Relaxed structures from a DFT study of interstitial Li in ZrO2 (P21/c)

They can include metastable forms and reference structures, such as a clean host or a free molecule. Learned potentials proposed many of the starting structures, and made any amorphous part.

A periodic cell (LiO96Zr48, charge +1), relaxed in r2SCAN:
145
Lattice="-4.2916 10.4506 -5.2504 -4.2916 -10.4506 -5.2504 -6.8758 0 10.5295" pbc="T T T"
Zr -7.666 0.197 -8.964
O -9.238 1.328 -7.982
O -8.778 -1.359 -7.736
O -6.912 0.852 -7.052
O -6.941 -4.326 -7.033
Zr -10.364 -0.211 -6.763
Zr -8.242 -2.832 -6.275
Zr -8.103 2.388 -6.345
O -6.38 -1.805 -6.114
O -6.372 3.478 -6.07
O -4.525 -9.191 -5.354
O -4.544 -3.966 -5.375
O -9.684 1.269 -5.357
O -4.527 1.273 -5.366
O -4.517 6.495 -5.346
O -9.222 -1.273 -5.121
O -7.397 -3.471 -4.405
O -7.354 1.743 -4.43
O -7.36 6.967 -4.425
Zr -5.625 -7.636 -4.134
Zr -10.811 -2.393 -4.115
Zr -5.635 -2.407 -4.149
Zr -5.624 2.833 -4.147
Zr -5.634 8.057 -4.134
Zr -8.546 -5.028 -3.705
Zr -3.388 -5.006 -3.728
Zr -8.535 0.225 -3.722
Zr -3.386 0.221 -3.725
Zr -8.549 5.447 -3.716
Zr -3.396 5.442 -3.723
O -6.802 -0.867 -3.461
O -6.802 -6.101 -3.439
O -11.964 -0.847 -3.438
O -6.815 4.351 -3.438
O -10.113 -3.881 -2.721
O -4.967 -3.883 -2.742
O -4.963 1.346 -2.737
O -10.11 1.356 -2.735
O -4.979 6.564 -2.71
O -4.477 -6.58 -2.505
O -9.633 -1.34 -2.519
O -4.482 -1.348 -2.518
O -9.65 3.89 -2.498
O -4.481 3.885 -2.507
O -7.781 -4.371 -1.796
O -2.639 -4.356 -1.805
O -12.937 0.884 -1.796
O -7.793 0.871 -1.8
O -2.64 0.87 -1.803
O -7.803 6.092 -1.792
Zr -6.043 -5.45 -1.517
Zr -11.188 -0.174 -1.544
Zr -6.05 -0.213 -1.526
Zr -6.075 4.994 -1.52
Zr -8.931 -2.829 -1.127
Zr -3.82 -2.829 -1.097
Zr -8.974 2.407 -1.09
Zr -3.826 2.39 -1.095
Zr -8.981 7.62 -1.086
O -7.239 -6.965 -0.809
O -12.376 -1.711 -0.822
O -7.215 -1.749 -0.826
O -2.081 -1.746 -0.809
O -7.242 3.48 -0.806
O -2.089 3.476 -0.806
O -7.239 8.699 -0.805
O -5.396 -3.957 -0.106
O -10.529 -3.935 -0.114
O -10.546 1.286 -0.098
O -5.399 1.269 -0.108
O -10.563 6.498 -0.093
O -5.443 6.474 -0.078
O -10.073 -6.474 0.138
O -4.91 -6.495 0.122
O -4.909 -1.266 0.12
O -10.004 -1.22 0.072
O -10.069 3.967 0.134
O -4.913 3.954 0.122
O -8.226 -8.7 0.834
O -8.236 -3.462 0.832
O -13.354 1.704 0.845
O -3.07 1.738 0.827
O -8.219 1.763 0.834
O -8.245 6.978 0.848
O -13.338 -3.453 0.9
Zr -11.507 -2.344 0.976
Zr -6.493 -7.608 1.108
Zr -6.486 -2.389 1.114
Zr -11.64 2.837 1.125
Zr -6.484 2.836 1.117
Zr -9.409 -4.994 1.546
Zr -9.379 0.247 1.546
Zr -4.257 0.219 1.532
Zr -9.414 5.448 1.552
O -7.683 -6.08 1.818
O -7.658 -0.855 1.816
O -2.518 -0.864 1.817
O -12.825 4.356 1.835
O -7.672 4.363 1.829
O -12.829 -0.989 1.881
O -5.837 -3.876 2.526
O -11.064 -3.821 2.532
O -10.981 1.343 2.537
O -5.826 1.35 2.527
O -10.981 6.578 2.549
O -10.466 -1.326 2.728
O -10.499 -6.555 2.772
O -5.342 -1.342 2.755
O -10.498 3.884 2.766
O -5.348 3.885 2.758
O -10.493 9.108 2.776
Li -12.898 -2.873 2.892
O -8.685 -4.351 3.456
O -8.644 0.887 3.465
O -3.504 0.875 3.457
O -8.653 6.111 3.483
Zr -6.929 -5.436 3.746
Zr -6.914 -0.213 3.745
Zr -6.925 5.011 3.742
Zr -12.067 -5.489 3.777
Zr -12.046 -0.199 3.753
Zr -12.072 5.009 3.757
Zr -9.832 -8.064 4.182
Zr -9.829 -2.815 4.175
Zr -9.832 2.405 4.179
Zr -4.684 2.399 4.168
Zr -9.838 7.627 4.193
O -8.11 -6.959 4.46
O -8.104 -1.734 4.455
O -8.105 3.495 4.462
O -6.261 1.279 5.158
O -10.927 -6.506 5.399
O -10.946 -1.263 5.376
O -5.778 -1.261 5.387
O -10.926 3.966 5.399
O -10.922 9.177 5.409
O -9.091 -3.473 6.091
O -9.082 1.748 6.098
Zr -7.348 -2.389 6.381
Zr -7.354 2.84 6.378
Zr -5.125 0.229 6.793
O -8.531 -0.867 7.087
O -8.545 4.354 7.106
O -6.691 1.355 7.791
Zr -7.782 -0.218 9.013

A periodic cell (LiO96Zr48, charge +1), relaxed in r2SCAN:
145
Lattice="-4.2916 10.4506 -5.2504 -4.2916 -10.4506 -5.2504 -6.8758 0 10.5295" pbc="T T T"
Zr -7.69 0.224 -8.98
O -8.773 -1.346 -7.749
O -6.931 -4.344 -7.05
O -6.921 0.878 -7.068
Zr -10.352 -0.221 -6.758
Zr -8.12 -2.833 -6.337
Zr -8.104 2.375 -6.338
O -6.373 -1.714 -6.095
O -6.387 3.486 -6.06
O -4.537 -9.176 -5.364
O -4.516 -3.943 -5.384
O -4.533 1.28 -5.367
O -4.549 6.495 -5.365
O -9.68 1.256 -5.345
O -9.201 -1.278 -5.114
O -7.321 -3.481 -4.409
O -7.339 1.698 -4.426
O -7.372 6.974 -4.43
Zr -5.538 -2.356 -4.283
Zr -5.628 -7.621 -4.145
Zr -10.788 -2.394 -4.128
Zr -5.628 2.834 -4.145
Zr -5.623 8.059 -4.137
Zr -8.541 -5.003 -3.715
Zr -3.396 -4.997 -3.729
Zr -8.533 0.193 -3.703
Zr -3.372 0.236 -3.724
Zr -8.543 5.442 -3.719
Zr -3.399 5.444 -3.723
O -6.822 -6.113 -3.408
O -6.825 -0.991 -3.381
O -11.966 -0.867 -3.425
O -6.815 4.352 -3.435
O -4.968 -9.104 -2.73
O -10.122 -3.887 -2.706
O -5.038 -3.839 -2.744
O -10.103 1.328 -2.721
O -4.969 1.339 -2.732
O -4.97 6.572 -2.725
O -4.478 -6.568 -2.5
O -9.647 -1.354 -2.48
O -4.474 -1.341 -2.528
O -9.632 3.87 -2.496
O -4.486 3.88 -2.505
Li -6.661 -2.932 -2.105
O -2.665 -4.356 -1.814
O -7.779 -4.317 -1.78
O -12.951 0.873 -1.784
O -7.774 0.86 -1.796
O -2.635 0.879 -1.805
O -7.795 6.092 -1.799
Zr -6.046 -5.523 -1.495
Zr -11.228 -0.213 -1.502
Zr -6.034 -0.185 -1.512
Zr -6.06 5.006 -1.512
Zr -3.795 -2.82 -1.093
Zr -8.968 2.39 -1.082
Zr -3.815 2.404 -1.091
Zr -8.974 7.62 -1.088
Zr -9.09 -2.829 -1.035
O -7.246 -6.984 -0.792
O -12.394 -1.754 -0.798
O -7.255 -1.772 -0.826
O -2.085 -1.736 -0.812
O -7.236 3.479 -0.806
O -2.091 3.493 -0.807
O -7.238 8.704 -0.801
O -10.588 -3.973 -0.079
O -5.421 -3.955 -0.143
O -10.547 1.268 -0.096
O -5.389 1.278 -0.103
O -10.55 6.493 -0.098
O -5.388 6.492 -0.091
O -10.068 -6.498 0.132
O -4.912 -6.508 0.129
O -10.082 -1.274 0.137
O -4.932 -1.263 0.112
O -10.065 3.955 0.132
O -4.909 3.966 0.13
O -8.226 -8.715 0.838
O -8.252 -3.473 0.846
O -13.38 1.749 0.843
O -8.214 1.74 0.831
O -3.064 1.74 0.825
O -8.222 6.965 0.834
O -13.396 -3.477 0.852
Zr -6.49 -7.64 1.13
Zr -11.668 -2.395 1.14
Zr -6.497 -2.401 1.123
Zr -11.647 2.839 1.118
Zr -6.485 2.835 1.116
Zr -9.405 -5.023 1.549
Zr -9.399 0.223 1.538
Zr -4.248 0.219 1.537
Zr -9.411 5.445 1.543
O -7.664 -6.103 1.821
O -12.824 -0.851 1.82
O -7.668 -0.87 1.809
O -2.519 -0.873 1.818
O -12.835 4.366 1.827
O -7.676 4.351 1.823
O -10.975 -3.883 2.534
O -5.827 -3.885 2.514
O -5.826 1.345 2.525
O -10.974 1.352 2.526
O -10.99 6.57 2.534
O -10.495 -1.342 2.744
O -5.347 -1.349 2.747
O -10.501 -6.567 2.766
O -10.51 3.886 2.762
O -5.342 3.885 2.756
O -10.498 9.107 2.763
O -8.644 -4.367 3.461
O -8.657 0.87 3.462
O -3.503 0.868 3.458
O -8.662 6.091 3.465
Zr -6.909 -5.451 3.742
Zr -12.077 -5.441 3.749
Zr -12.051 -0.184 3.721
Zr -6.917 -0.215 3.739
Zr -6.935 4.992 3.741
Zr -12.08 5.008 3.754
Zr -9.802 -2.831 4.14
Zr -9.838 -8.052 4.175
Zr -9.837 2.402 4.171
Zr -4.694 2.386 4.165
Zr -9.843 7.617 4.172
O -8.085 -1.749 4.44
O -8.101 -6.967 4.451
O -8.104 3.477 4.454
O -6.263 1.267 5.154
O -10.885 -1.233 5.345
O -10.934 -6.481 5.396
O -5.774 -1.269 5.381
O -10.932 3.961 5.392
O -10.931 9.186 5.396
O -9.096 -3.469 6.092
O -9.084 1.754 6.095
Zr -7.349 -2.393 6.374
Zr -7.348 2.833 6.377
Zr -5.12 0.216 6.793
O -8.528 -0.864 7.08
O -8.536 4.357 7.086
O -6.691 1.347 7.787
Zr -7.775 -0.212 9.004

A periodic cell (LiO48Zr24, charge +1), relaxed in r2SCAN:
73
Lattice="6.0144 -5.2253 -5.2696 6.0144 5.2253 -5.2696 3.4302 0 10.5104" pbc="T T T"
O 8.539 0.86 -7.107
Zr 10.27 -0.219 -6.799
Zr 7.331 -2.773 -6.384
Zr 7.331 2.288 -6.392
O 9.075 -1.729 -6.098
O 10.917 1.283 -5.394
O 6.256 -1.264 -5.17
O 11.406 -1.26 -5.168
O 6.312 3.997 -5.153
O 8.109 -3.523 -4.491
O 8.117 1.717 -4.493
Zr 9.83 -2.396 -4.185
Zr 9.819 2.857 -4.177
Zr 12.046 0.237 -3.77
Zr 6.887 -4.966 -3.674
Zr 6.933 0.215 -3.749
O 8.644 -0.89 -3.462
O 5.357 1.358 -2.766
O 10.477 1.365 -2.777
O 5.326 -3.854 -2.736
O 5.849 -1.336 -2.537
O 10.984 -1.328 -2.544
O 5.826 3.895 -2.518
O 7.678 -4.323 -1.814
O 2.54 0.891 -1.823
O 7.677 0.888 -1.842
O 12.789 0.889 -1.846
Zr 4.34 -0.193 -1.567
Zr 14.49 -0.181 -1.568
Zr 9.404 -0.211 -1.55
Zr 6.489 -2.813 -1.095
Zr 6.511 2.411 -1.115
Li 1.695 -0.444 -0.969
O 3.031 -1.679 -0.835
O 8.215 -1.718 -0.821
O 8.233 3.505 -0.824
O 4.933 1.28 -0.138
O 10.06 1.282 -0.14
O 5.385 -1.256 0.09
O 10.557 -1.258 0.083
O 7.239 -3.478 0.807
O 7.254 1.756 0.799
O 12.387 1.754 0.786
Zr 8.974 -2.383 1.082
Zr 8.972 2.852 1.091
Zr 6.059 0.236 1.508
Zr 11.215 0.219 1.479
O 2.609 -0.872 1.818
O 7.779 -0.868 1.797
O 12.959 -0.857 1.774
O 7.798 4.372 1.802
O 9.646 -3.861 2.495
O 4.479 1.355 2.49
O 9.635 1.362 2.486
O 4.958 -1.324 2.729
O 10.115 -1.315 2.711
O 10.177 3.938 2.804
O 6.805 0.89 3.426
Zr 3.396 -0.199 3.721
Zr 8.512 -0.219 3.702
Zr 5.601 -2.81 4.137
Zr 5.625 2.417 4.13
O 7.35 -1.737 4.419
O 7.376 3.494 4.428
O 9.206 -3.946 5.119
O 4.063 1.287 5.12
O 9.194 1.267 5.12
O 4.538 -1.253 5.377
O 6.392 1.769 6.058
Zr 8.098 -2.387 6.332
Zr 8.129 2.856 6.336
Zr 5.217 0.255 6.735
O 6.95 -0.839 7.039

A periodic cell (LiO48Zr24, charge +1), relaxed in HSE06:
73
Lattice="6.0144 -5.2253 -5.2696 6.0144 5.2253 -5.2696 3.4302 0 10.5104" pbc="T T T"
O 8.543 0.883 -7.134
Zr 10.255 -0.216 -6.851
Zr 7.375 -2.844 -6.433
Zr 7.365 2.408 -6.428
O 9.109 -1.747 -6.124
O 10.923 1.253 -5.402
O 11.437 -1.263 -5.203
O 6.25 3.949 -5.193
O 6.304 -1.294 -5.112
O 8.134 -3.481 -4.49
O 8.117 1.764 -4.515
Zr 9.936 -2.403 -4.247
Zr 9.838 2.849 -4.194
Zr 12.08 0.212 -3.754
Zr 6.915 0.334 -3.795
Li 7.343 -2.198 -3.498
O 8.622 -0.92 -3.493
O 5.363 -3.872 -2.793
O 10.505 1.349 -2.793
O 5.359 1.358 -2.797
O 10.969 -1.339 -2.573
O 5.824 3.892 -2.564
O 5.878 -1.37 -2.543
O 7.693 -4.278 -1.902
O 2.545 0.873 -1.858
O 7.703 0.914 -1.904
O 12.835 0.884 -1.867
Zr 4.266 -0.223 -1.572
Zr 9.397 -0.225 -1.575
Zr 14.56 -0.215 -1.59
Zr 6.518 2.409 -1.15
Zr 6.455 -2.858 -1.047
O 3.086 -1.732 -0.853
O 8.22 3.523 -0.851
O 8.194 -1.724 -0.847
O 4.946 1.271 -0.171
O 10.07 1.266 -0.177
O 5.39 -1.27 0.095
O 10.537 -1.269 0.063
O 7.26 1.738 0.748
O 12.379 1.741 0.75
O 7.255 -3.503 0.786
Zr 8.985 -2.391 1.049
Zr 8.98 2.841 1.049
Zr 0.892 0.179 1.493
Zr 6.092 0.219 1.491
Zr 11.202 0.218 1.473
O 2.625 -0.874 1.789
O 7.802 -0.882 1.785
O 12.937 -0.868 1.759
O 7.788 4.342 1.79
O 9.663 -3.88 2.451
O 9.651 1.35 2.455
O 4.52 1.351 2.455
O 4.955 -1.333 2.712
O 10.119 -1.342 2.711
O 10.124 3.89 2.692
O 6.835 0.879 3.39
Zr 3.389 -0.196 3.687
Zr 8.549 -0.218 3.687
Zr 5.617 -2.829 4.108
Zr 5.641 2.391 4.112
O 7.375 -1.738 4.409
O 7.353 3.499 4.405
O 9.244 -3.96 5.089
O 4.066 1.275 5.091
O 9.219 1.273 5.08
O 4.537 -1.264 5.336
O 6.386 1.737 6.016
Zr 8.058 -2.404 6.302
Zr 8.093 2.844 6.299
Zr 5.205 0.219 6.739
O 6.951 -0.868 7.039

A periodic cell (LiO48Zr24, net moment 1 μB), relaxed in HSE06:
73
Lattice="6.0144 -5.2253 -5.2696 6.0144 5.2253 -5.2696 3.4302 0 10.5104" pbc="T T T"
O 8.528 0.89 -7.094
Zr 10.23 -0.223 -6.782
Zr 7.357 -2.844 -6.392
Zr 7.379 2.417 -6.353
O 9.069 -1.742 -6.074
O 10.912 1.263 -5.375
O 6.258 -1.269 -5.216
O 11.398 -1.281 -5.147
O 6.221 3.97 -5.122
O 8.109 -3.526 -4.47
O 8.13 1.753 -4.459
Zr 9.843 -2.366 -4.159
Zr 9.849 2.821 -4.177
Zr 6.935 0.22 -3.775
Zr 6.796 -5 -3.658
Zr 12.084 0.223 -3.747
O 8.697 -0.847 -3.479
O 10.525 1.345 -2.76
O 5.382 1.363 -2.778
O 5.283 -3.902 -2.74
O 6.027 -1.38 -2.666
O 10.983 -1.35 -2.516
O 5.804 3.886 -2.497
O 12.846 0.887 -1.854
O 7.639 -4.361 -1.825
O 2.538 0.819 -1.759
O 7.672 0.874 -1.839
Zr 4.433 -0.323 -1.697
Zr 14.547 -0.232 -1.55
Zr 9.398 -0.225 -1.546
Zr 6.449 -2.81 -1.109
Zr 6.486 2.375 -1.104
O 8.221 -1.727 -0.822
O 8.21 3.487 -0.846
O 3.03 -1.665 -0.745
O 4.881 1.215 -0.116
O 10.071 1.268 -0.147
O 5.447 -1.291 0.12
O 10.543 -1.27 0.101
Li 2.919 0.208 0.149
O 7.256 -3.513 0.79
O 7.238 1.728 0.777
O 12.406 1.715 0.761
Zr 8.966 -2.393 1.069
Zr 8.973 2.826 1.079
Zr 6.06 0.218 1.519
Zr 11.211 0.221 1.5
O 2.643 -0.792 1.749
O 7.781 -0.886 1.807
O 12.926 -0.892 1.817
O 7.785 4.323 1.82
O 9.661 -3.886 2.497
O 4.48 1.349 2.507
O 9.645 1.343 2.47
O 10.112 -1.353 2.708
O 4.924 -1.339 2.742
O 10.111 3.88 2.744
O 6.822 0.892 3.413
Zr 3.366 -0.2 3.722
Zr 8.555 -0.22 3.696
Zr 5.627 -2.835 4.147
Zr 5.626 2.382 4.154
O 7.345 -1.726 4.422
O 7.342 3.495 4.453
O 9.202 -3.957 5.134
O 4.062 1.261 5.134
O 9.228 1.275 5.106
O 4.516 -1.268 5.384
O 6.389 1.71 6.064
Zr 8.134 -2.408 6.301
Zr 8.098 2.828 6.347
Zr 5.206 0.203 6.81
O 6.948 -0.906 7.032

A periodic cell (LiO48Zr24, charge -1), relaxed in HSE06:
73
Lattice="6.0144 -5.2253 -5.2696 6.0144 5.2253 -5.2696 3.4302 0 10.5104" pbc="T T T"
O 8.458 0.842 -7.073
Zr 10.254 -0.214 -6.795
Zr 7.394 -2.854 -6.43
Zr 7.353 2.416 -6.389
O 9.103 -1.766 -6.109
O 10.903 1.265 -5.345
O 11.452 -1.256 -5.181
O 6.213 3.972 -5.182
O 6.351 -1.282 -5.121
O 8.223 -3.483 -4.526
O 8.103 1.787 -4.474
Zr 9.935 -2.404 -4.246
Zr 9.832 2.875 -4.172
Zr 12.085 0.249 -3.753
Zr 6.896 0.338 -3.775
Zr 6.85 -4.887 -3.668
Li 7.344 -2.168 -3.601
O 8.643 -0.893 -3.483
O 5.345 1.384 -2.788
O 10.514 1.361 -2.755
O 5.062 -3.951 -2.66
O 10.976 -1.332 -2.552
O 5.893 -1.247 -2.548
O 5.808 3.878 -2.538
O 2.557 0.879 -1.878
O 7.7 0.923 -1.886
O 12.861 0.907 -1.877
O 7.646 -4.395 -1.79
Zr 4.273 -0.243 -1.573
Zr 9.397 -0.227 -1.57
Zr 14.576 -0.22 -1.574
Zr 6.425 -2.859 -1.153
Zr 6.51 2.417 -1.148
O 8.202 -1.728 -0.862
O 3.058 -1.727 -0.821
O 8.236 3.489 -0.835
O 4.97 1.276 -0.168
O 10.07 1.263 -0.155
O 5.383 -1.259 0.091
O 10.53 -1.273 0.076
O 7.262 -3.509 0.766
O 7.262 1.731 0.767
O 12.403 1.68 0.751
Zr 8.967 -2.409 1.037
Zr 8.975 2.838 1.065
Zr 6.088 0.215 1.493
Zr 11.202 0.224 1.503
O 7.795 -0.89 1.788
O 12.894 -0.911 1.803
O 2.654 -0.842 1.81
O 7.786 4.332 1.802
O 9.676 -3.9 2.439
O 4.527 1.351 2.467
O 9.623 1.351 2.466
O 10.094 -1.366 2.716
O 4.989 -1.339 2.728
O 10.127 3.882 2.706
O 6.843 0.886 3.392
Zr 3.383 -0.219 3.68
Zr 8.55 -0.239 3.703
Zr 5.643 2.389 4.122
Zr 5.646 -2.836 4.152
O 7.385 -1.724 4.436
O 7.328 3.526 4.423
O 9.232 -3.943 5.066
O 4.074 1.27 5.085
O 9.209 1.271 5.101
O 4.544 -1.276 5.354
O 6.4 1.72 6.006
Zr 8.102 2.884 6.325
Zr 8.171 -2.451 6.352
Zr 5.24 0.208 6.741
O 6.956 -0.897 7.066

A periodic cell (LiO48Zr24, net moment 1 μB), relaxed in HSE06:
73
Lattice="6.0144 -5.2253 -5.2696 6.0144 5.2253 -5.2696 3.4302 0 10.5104" pbc="T T T"
O 8.498 0.856 -7.103
Zr 10.259 -0.21 -6.835
Zr 7.391 -2.851 -6.441
Zr 7.357 2.414 -6.419
O 9.115 -1.762 -6.139
O 10.915 1.258 -5.363
O 11.445 -1.256 -5.202
O 6.233 3.958 -5.204
O 6.339 -1.29 -5.132
O 8.189 -3.476 -4.533
O 8.102 1.784 -4.496
Zr 9.934 -2.409 -4.266
Zr 9.824 2.872 -4.178
Zr 6.856 -4.955 -3.75
Zr 12.076 0.225 -3.75
Zr 6.912 0.329 -3.797
Li 7.36 -2.204 -3.54
O 8.634 -0.907 -3.497
O 5.356 1.358 -2.806
O 10.505 1.361 -2.776
O 5.201 -3.912 -2.692
O 10.971 -1.332 -2.57
O 5.815 3.876 -2.56
O 5.903 -1.343 -2.542
O 7.678 -4.272 -1.89
O 2.554 0.862 -1.875
O 7.704 0.919 -1.903
O 12.845 0.893 -1.877
Zr 4.27 -0.236 -1.584
Zr 9.396 -0.224 -1.575
Zr 14.571 -0.219 -1.593
Zr 6.513 2.413 -1.162
Zr 6.434 -2.856 -1.068
O 8.219 3.528 -0.852
O 3.083 -1.739 -0.849
O 8.191 -1.719 -0.848
O 4.965 1.269 -0.185
O 10.066 1.269 -0.173
O 5.389 -1.268 0.094
O 10.537 -1.268 0.061
O 7.263 1.739 0.748
O 12.393 1.714 0.745
O 7.259 -3.505 0.773
Zr 8.988 -2.397 1.04
Zr 8.981 2.843 1.047
Zr 6.095 0.22 1.486
Zr 11.205 0.226 1.479
O 7.8 -0.887 1.782
O 12.925 -0.878 1.765
O 2.633 -0.843 1.789
O 7.786 4.339 1.787
O 9.678 -3.891 2.43
O 4.53 1.356 2.45
O 9.637 1.354 2.454
O 10.112 -1.354 2.701
O 4.967 -1.328 2.718
O 10.131 3.886 2.685
O 6.841 0.882 3.386
Zr 3.383 -0.196 3.668
Zr 8.553 -0.231 3.688
Zr 5.633 -2.829 4.126
Zr 5.644 2.394 4.107
O 7.382 -1.733 4.413
O 7.342 3.506 4.403
O 9.227 -3.954 5.051
O 4.069 1.276 5.077
O 9.218 1.269 5.082
O 4.54 -1.267 5.333
O 6.39 1.736 6.008
Zr 8.136 -2.439 6.314
Zr 8.098 2.863 6.303
Zr 5.232 0.206 6.728
O 6.971 -0.876 7.036

A periodic cell (LiO48Zr24, charge +1), relaxed in DD-RSH-CAM:
73
Lattice="6.0144 -5.2253 -5.2696 6.0144 5.2253 -5.2696 3.4302 0 10.5104" pbc="T T T"
O 8.568 0.919 -7.169
Zr 10.25 -0.219 -6.848
Zr 7.38 -2.846 -6.432
Zr 7.375 2.408 -6.431
O 9.091 -1.717 -6.095
O 10.941 1.257 -5.416
O 11.421 -1.272 -5.187
O 6.231 3.943 -5.178
O 6.288 -1.303 -5.095
O 8.129 -3.485 -4.503
O 8.137 1.735 -4.543
Zr 9.927 -2.402 -4.244
Zr 9.832 2.853 -4.189
Zr 12.085 0.215 -3.758
Zr 6.921 0.332 -3.801
Li 7.328 -2.2 -3.505
O 8.597 -0.955 -3.463
O 5.378 -3.876 -2.811
O 10.523 1.348 -2.807
O 5.376 1.357 -2.814
O 10.951 -1.334 -2.564
O 5.811 3.899 -2.552
O 5.868 -1.374 -2.529
O 7.709 -4.246 -1.931
O 2.567 0.903 -1.885
O 7.72 0.945 -1.934
O 12.855 0.913 -1.901
Zr 4.264 -0.229 -1.572
Zr 9.387 -0.228 -1.574
Zr 14.555 -0.219 -1.587
Zr 6.524 2.409 -1.152
Zr 6.463 -2.858 -1.049
O 3.065 -1.695 -0.817
O 8.18 -1.694 -0.81
O 8.2 3.554 -0.821
O 4.956 1.278 -0.183
O 10.086 1.268 -0.193
O 5.378 -1.274 0.107
O 10.521 -1.269 0.076
O 7.282 1.707 0.716
O 12.403 1.708 0.714
O 7.279 -3.534 0.753
Zr 8.982 -2.387 1.054
Zr 8.975 2.843 1.052
Zr 0.893 0.182 1.491
Zr 6.097 0.221 1.486
Zr 11.209 0.223 1.468
O 2.604 -0.899 1.819
O 7.78 -0.912 1.816
O 12.915 -0.902 1.793
O 7.768 4.31 1.821
O 9.684 -3.881 2.436
O 4.54 1.349 2.441
O 9.669 1.348 2.442
O 4.935 -1.33 2.727
O 10.104 -1.339 2.725
O 10.107 3.892 2.707
O 6.858 0.911 3.357
Zr 3.38 -0.196 3.689
Zr 8.542 -0.223 3.687
Zr 5.622 -2.832 4.103
Zr 5.646 2.389 4.108
O 7.355 -1.707 4.439
O 7.333 3.526 4.437
O 9.257 -3.965 5.07
O 4.085 1.277 5.077
O 9.249 1.268 5.069
O 4.52 -1.267 5.351
O 6.409 1.701 5.982
Zr 8.055 -2.402 6.304
Zr 8.084 2.849 6.303
Zr 5.213 0.218 6.738
O 6.929 -0.905 7.073

A periodic cell (LiO48Zr24, net moment 1 μB), relaxed in DD-RSH-CAM:
73
Lattice="6.0144 -5.2253 -5.2696 6.0144 5.2253 -5.2696 3.4302 0 10.5104" pbc="T T T"
O 8.535 0.903 -7.108
Zr 10.222 -0.219 -6.78
Zr 7.357 -2.843 -6.391
Zr 7.383 2.417 -6.354
O 9.061 -1.733 -6.06
O 10.926 1.262 -5.379
O 6.245 -1.272 -5.209
O 11.384 -1.281 -5.141
O 6.204 3.969 -5.114
O 8.115 -3.539 -4.482
O 8.14 1.741 -4.475
Zr 9.837 -2.37 -4.159
Zr 9.848 2.82 -4.18
Zr 6.943 0.22 -3.779
Zr 6.8 -5.005 -3.661
Zr 12.091 0.222 -3.748
O 8.688 -0.86 -3.462
O 10.539 1.344 -2.768
O 5.395 1.361 -2.784
O 5.296 -3.903 -2.743
O 6.009 -1.375 -2.66
O 10.969 -1.353 -2.51
O 5.793 3.891 -2.49
O 7.683 0.888 -1.856
O 12.855 0.897 -1.869
O 7.645 -4.345 -1.841
O 2.537 0.826 -1.767
Zr 4.421 -0.314 -1.695
Zr 9.396 -0.222 -1.545
Zr 14.544 -0.232 -1.547
Zr 6.454 -2.806 -1.105
Zr 6.494 2.378 -1.107
O 8.213 -1.713 -0.806
O 8.203 3.502 -0.831
O 3.024 -1.653 -0.733
O 10.086 1.269 -0.155
O 4.902 1.22 -0.122
O 5.438 -1.292 0.127
O 10.53 -1.27 0.109
Li 2.905 0.192 0.146
O 12.413 1.701 0.746
O 7.264 -3.524 0.774
O 7.249 1.715 0.76
Zr 8.963 -2.394 1.073
Zr 8.969 2.827 1.08
Zr 6.068 0.215 1.517
Zr 11.217 0.22 1.501
O 7.774 -0.898 1.822
O 12.92 -0.905 1.834
O 2.643 -0.797 1.758
O 7.777 4.31 1.836
O 9.672 -3.884 2.49
O 4.492 1.346 2.497
O 9.657 1.344 2.46
O 10.099 -1.351 2.716
O 4.912 -1.343 2.749
O 10.101 3.881 2.752
O 6.829 0.904 3.396
Zr 3.363 -0.198 3.722
Zr 8.55 -0.218 3.697
Zr 5.635 -2.835 4.145
Zr 5.633 2.382 4.153
O 7.339 -1.714 4.436
O 7.333 3.507 4.469
O 9.208 -3.954 5.133
O 4.075 1.263 5.123
O 9.243 1.273 5.098
O 4.503 -1.268 5.392
O 6.396 1.698 6.053
Zr 8.126 -2.41 6.301
Zr 8.092 2.824 6.347
Zr 5.209 0.201 6.81
O 6.94 -0.916 7.044

A periodic cell (LiO48Zr24, charge -1), relaxed in DD-RSH-CAM:
73
Lattice="6.0144 -5.2253 -5.2696 6.0144 5.2253 -5.2696 3.4302 0 10.5104" pbc="T T T"
O 8.477 0.869 -7.1
Zr 10.253 -0.209 -6.795
Zr 7.401 -2.849 -6.433
Zr 7.359 2.413 -6.394
O 9.087 -1.739 -6.083
O 10.923 1.269 -5.353
O 11.44 -1.257 -5.171
O 6.192 3.968 -5.173
O 6.34 -1.285 -5.106
O 8.225 -3.488 -4.541
O 8.12 1.767 -4.499
Zr 9.931 -2.402 -4.242
Zr 9.832 2.877 -4.171
Zr 6.902 0.342 -3.777
Zr 12.093 0.254 -3.756
Zr 6.858 -4.884 -3.671
Li 7.34 -2.164 -3.629
O 8.625 -0.916 -3.46
O 5.364 1.384 -2.802
O 10.53 1.356 -2.77
O 5.078 -3.966 -2.678
O 5.87 -1.251 -2.538
O 10.958 -1.332 -2.542
O 5.79 3.88 -2.524
O 2.575 0.906 -1.899
O 7.715 0.944 -1.908
O 12.88 0.931 -1.901
O 7.655 -4.385 -1.809
Zr 4.264 -0.246 -1.568
Zr 9.393 -0.23 -1.567
Zr 14.571 -0.225 -1.568
Zr 6.436 -2.859 -1.158
Zr 6.514 2.415 -1.151
O 3.046 -1.706 -0.8
O 8.187 -1.708 -0.837
O 8.223 3.507 -0.813
O 4.977 1.285 -0.179
O 10.087 1.264 -0.17
O 5.367 -1.256 0.102
O 10.513 -1.274 0.09
O 7.284 -3.534 0.743
O 7.278 1.704 0.739
O 12.418 1.659 0.727
Zr 8.961 -2.407 1.041
Zr 8.971 2.836 1.067
Zr 6.091 0.218 1.491
Zr 11.21 0.226 1.499
O 2.65 -0.859 1.83
O 7.775 -0.915 1.815
O 12.876 -0.935 1.826
O 7.772 4.307 1.828
O 9.693 -3.9 2.43
O 4.542 1.349 2.455
O 9.638 1.349 2.45
O 10.078 -1.362 2.732
O 4.978 -1.34 2.743
O 10.11 3.884 2.72
O 6.858 0.909 3.368
Zr 3.38 -0.225 3.685
Zr 8.542 -0.241 3.706
Zr 5.645 2.387 4.119
Zr 5.654 -2.841 4.151
O 7.305 3.549 4.448
O 7.372 -1.702 4.461
O 9.244 -3.937 5.062
O 4.089 1.27 5.073
O 9.23 1.269 5.088
O 4.53 -1.278 5.367
O 6.417 1.693 5.98
Zr 8.094 2.888 6.328
Zr 8.164 -2.452 6.354
Zr 5.244 0.209 6.742
O 6.934 -0.917 7.095
